Relaxed structures: In5As2Sb3

One point defect at a time was put into In5As2Sb3: As vacancy (site 2 of 2); In vacancy (site 4 of 5); Sb vacancy (site 1 of 3). The perfect cell has 30 atoms. Its lattice was held, and the atoms relaxed.

A neutral As vacancy (site 2 of 2) in In5As2Sb3 (Cm), 30-atom cell, relaxed in PBE (VASP):
29
Lattice="-6.8607 -3.961 0 6.8607 -3.961 0 2.2869 1.3203 18.6211" pbc="T T T"
Sb -2.307 -4.032 2.414
Sb 6.789 -3.943 2.414
Sb 2.236 -3.99 2.702
In -2.26 -1.396 3.533
In 2.235 -1.26 3.533
In -0.11 -5.345 3.654
Sb -2.27 -1.329 6.444
Sb 2.288 -1.302 6.444
Sb 0.01 -5.276 6.531
In 4.567 -2.645 7.533
In -4.538 -2.644 7.56
In 0.015 -2.608 7.56
Sb -4.48 -2.637 10.437
Sb 0.05 -2.561 10.437
Sb 4.615 -2.617 10.412
In -2.174 -3.958 11.541
In 2.313 -3.946 11.47
In 6.92 -3.865 11.541
As 2.387 -3.903 14.148
As -2.121 -3.927 14.23
As 6.973 -3.834 14.23
In 4.677 -5.203 14.91
In 2.406 -1.27 14.91
In 0.2 -5.166 15.298
As -2.324 -1.427 17.58
As 2.176 -1.299 17.58
In 1.986 -6.462 18.03
In -0.029 -2.971 18.03
In 4.072 -2.93 18.521

A neutral In vacancy (site 4 of 5) in In5As2Sb3 (Cm), 30-atom cell, spin-polarized, relaxed in PBE (VASP):
29
Lattice="-6.8607 -3.961 0 6.8607 -3.961 0 2.2869 1.3203 18.6211" pbc="T T T"
Sb -2.289 -3.967 2.611
Sb 2.28 -3.96 2.611
Sb -0.002 -0.001 2.648
In -0.003 -5.27 3.711
In -2.306 -1.331 3.704
In 2.295 -1.329 3.711
Sb -0.002 -5.259 6.59
Sb -2.313 -1.336 6.587
Sb 2.305 -1.333 6.59
In -4.606 -2.659 7.727
In 4.598 -2.66 7.72
In -0.004 -2.61 7.72
Sb -5.02 -2.898 10.587
Sb 5.017 -2.889 10.58
Sb 0.007 -2.132 10.58
In -2.286 -3.96 11.294
In 2.288 -3.96 11.294
As 0.003 0.002 13.78
As -2.281 -3.957 14.023
As 2.294 -3.958 14.023
In 0.006 -5.342 14.75
In -2.229 -1.287 14.754
In 2.238 -1.284 14.75
As 0.004 -5.292 17.501
As -2.278 -1.315 17.502
As 2.28 -1.312 17.501
In -4.572 -2.64 18.327
In 0.001 -2.641 18.303
In 4.574 -2.639 18.303

A neutral Sb vacancy (site 1 of 3) in In5As2Sb3 (Cm), 30-atom cell, spin-polarized, relaxed in PBE (VASP):
29
Lattice="-6.8607 -3.961 0 6.8607 -3.961 0 2.2869 1.3203 18.6211" pbc="T T T"
Sb -2.207 -4.174 2.749
Sb 2.142 -3.784 2.749
In 0.184 -5.913 3.529
In 1.831 -0.844 3.529
In 4.311 -5.432 3.728
Sb 0.016 -5.295 6.412
Sb 2.282 -1.298 6.412
Sb 4.553 -5.292 6.576
In 0.044 -2.645 7.485
In 4.591 -2.599 7.485
In 2.217 -6.641 7.584
Sb 2.307 -6.589 10.438
Sb 0.019 -2.642 10.369
Sb 4.581 -2.622 10.369
In -2.256 -3.957 11.432
In 6.863 -3.959 11.408
In 2.304 -3.935 11.432
As -2.262 -3.943 14.127
As 2.314 -3.946 14.127
As 6.886 -3.945 14.105
In 0.022 -5.268 14.89
In 4.61 -5.259 14.896
In 2.309 -1.306 14.89
As 0.01 -5.252 17.624
As 4.635 -5.245 17.637
As 2.317 -1.324 17.624
In 2.324 -6.579 18.006
In 0.035 -2.622 18.51
In 4.606 -2.618 18.51
